Au4Ga4S3Se5 (P3m1)

Au4Ga4S3Se5 was modelled from In4Ga4S3Se5 (P3m1; itself made from InSe by substitution) by replacing In by Au.

PBE+D3(BJ): plane-wave DFT (GPAW), gave the structure

Computing times, on virtual CPUs of a shared server
Method | k-points | One run
PBE+D3(BJ) (GPAW) | 9×9×1 | 2.6 min on 8 CPUs
One run is the wall time to compute the 16-atom cell from scratch, at fixed geometry with those k-points, plus any analysis of its bands, orbitals and charges, which differs between methods.

A machine-learned potential finds that this structure, once disturbed, distorts and gains at least 147 meV per atom. The density of states is a broadened average over interpolated bands, and can be 20% or more from the value at the Fermi level itself. The formation energy's elemental references include the S8 molecule.

The crystal is trigonal (P3m1). Its primitive cell in extended XYZ format, in Å:
16
Lattice="3.8937 0 0 -1.9468 3.372 0 0 0 29.916" pbc="T T T"
S 0 2.248 8.931
S 1.947 1.124 5.907
S 0 2.248 13.284
Ga 1.947 1.124 12.332
Ga 1.947 1.124 9.864
Ga 0 2.248 19.828
Ga 1.947 1.124 25.061
Se 1.947 1.124 1.508
Se 0 2.248 23.921
Se 1.947 1.124 16.3
Se 1.947 1.124 20.967
Se 0 2.248 28.623
Au 0 2.248 5.36
Au 0 2.248 2.554
Au 1.947 1.124 27.545
Au 0 2.248 17.343

Property | PBE+D3(BJ)
Formation energy (eV/atom) | −0.086
Volume per atom (Å³) | 24.55
Density of states within 0.4 eV of E_F (states/eV per atom) | 0.49

It has no band gap in PBE+D3(BJ), and the states at the Fermi level are mainly Au d and Se p. Local-orbital LDA in the program SIESTA disagrees on the volume per atom, giving 22.53 Å³.